Computed properties of V3RhPt4 (Amm2)

V3RhPt4 was modelled from V3Rh5 (Amm2) by replacing 80% of the Rh by Pt in an ordered pattern.

Method
The geometry is from r2SCAN (VASP, 500 eV cutoff) under symmetry constraints. Single-point runs followed with BEEF-vdW (VASP). Values from the machine-learned potential MACE-MPA-0 follow a separate relaxation.

Computing times, on virtual CPUs of a shared Intel Xeon server
Method | k-points | One run
r2SCAN (VASP) | 9×9×9 | 3.4 min on 6 CPUs
BEEF-vdW (VASP) | 9×9×9 | 4.8 min on 2 CPUs
MACE-MPA-0 | n/a | under 1 s on 1 CPU
One run is the wall time to compute the 8-atom cell from scratch, at fixed geometry with those k-points, plus any analysis of its bands, orbitals and charges, which differs between methods.

BEEF-vdW is a GGA with nonlocal correlation for dispersion forces, fitted with surface chemistry in mind. The density of states is a broadened average over interpolated bands, and can be 20% or more from the value at the Fermi level itself.

Structure
The crystal is orthorhombic (Amm2). Its primitive cell in extended XYZ format, in Å:
8
Lattice="4.3843 0 0 0 2.704 4.773 0 -2.704 4.773" pbc="T T T"
V 0 0 9.504
V 0 0 4.784
V 2.192 0 3.161
Rh 2.192 0 7.99
Pt 0 1.33 2.435
Pt 0 -1.33 2.435
Pt 2.192 1.343 5.544
Pt 2.192 -1.343 5.544

Properties
Method | Formation energy (eV/atom) | Volume per atom (Å³) | Bulk modulus (GPa) | Density of states within 0.4 eV of E_F (states/eV per atom)
r2SCAN | −0.539 | 14.15 | n/a | 0.96
MACE-MPA-0 | −0.488 | 14.43 | 222 | n/a
BEEF-vdW | n/a | n/a | n/a | 1.04

It has no band gap in r2SCAN, and the states at the Fermi level are mainly V d and Pt d.

Stability
At 0 K, MACE-MPA-0 finds no imaginary vibration in a supercell of 64 atoms. Its r2SCAN energy of mixing from V3Rh5 and V3Pt5 in the Amm2 structure is −38 meV/atom.